Crystal record: Ge4SeTe3 (C2/m)

The starting structure is that of GeTe (Fm-3m), with 1/4 of the Te replaced by Se in one ordered arrangement.

How was it computed?
The geometry is from r2SCAN (VASP, 500 eV cutoff) under symmetry constraints. Single-point runs followed with the hybrid HSE06@PBE (GPAW). Values from PBEsol (GPAW) follow a separate relaxation.

Computing times, on virtual CPUs of a shared AMD EPYC server
Method | k-points | One run
r2SCAN (VASP) | 6×6×3 | not given
r2SCAN (GPAW) | 6×6×3 | 2.9 min on 4 CPUs
PBEsol (GPAW) | 6×6×3 | 1.8 min on 2 CPUs
GLLB-SC (GPAW) | 6×6×3 | 2.7 min on 2 CPUs
HSE06@PBE (GPAW) | 3×3×2 | 79 s on 2 CPUs
One run is the wall time to compute the 8-atom cell from scratch, at fixed geometry with those k-points, plus any analysis of its bands, orbitals and charges, which differs between methods.

A machine-learned potential finds that this structure, once disturbed, distorts and gains at least 26 meV per atom. Spin-orbit coupling is left out of the properties listed below, though the crystal holds Te.

Where are the atoms?
The crystal is monoclinic (C2/m). Its primitive cell in JSON:
{"lattice_angstrom": [[6.8999, -2.0821, 0.0039], [6.8999, 2.0821, 0.0039], [-1.2505, 0.0, 7.0892]], "species": ["Ge", "Ge", "Ge", "Ge", "Se", "Te", "Te", "Te"], "fractional": [[0.1187, 0.1187, 0.3829], [0.6235, 0.6235, 0.8655], [0.3765, 0.3765, 0.1345], [0.8813, 0.8813, 0.6171], [0.5, 0.5, 0.5], [0.2558, 0.2558, 0.7509], [0.7442, 0.7442, 0.2491], [0.0, 0.0, 0.0]]}

What does the calculation predict?
Property | r2SCAN | HSE06@PBE | PBEsol
Band gap (eV) | 0.25 | 0.57 | 0.21
Formation energy (eV/atom) | −0.023 | n/a | −0.126
Volume per atom (Å³) | 25.46 | n/a | 24.51

The r2SCAN gap is so narrow that the bands may be crossed or inverted.

What has been measured?
A sample of this composition has been made, with a cell that fits R3m (Shekhawat et al., 2021).

What is known of its stability?
The polar vibrations of monochalcogenides of Ge, Sn or Pb are sensitive to the pseudopotential, the basis and, with a narrow gap or none, the k-mesh. Under one functional, two programs can differ on them by tens of cm⁻¹, and even on whether the cell is stable, so a difference between methods needn't come from the functional. At 0 K, local-orbital LDA in the program CP2K finds it unstable, with imaginary vibration at the zone centre (down to 101i cm⁻¹).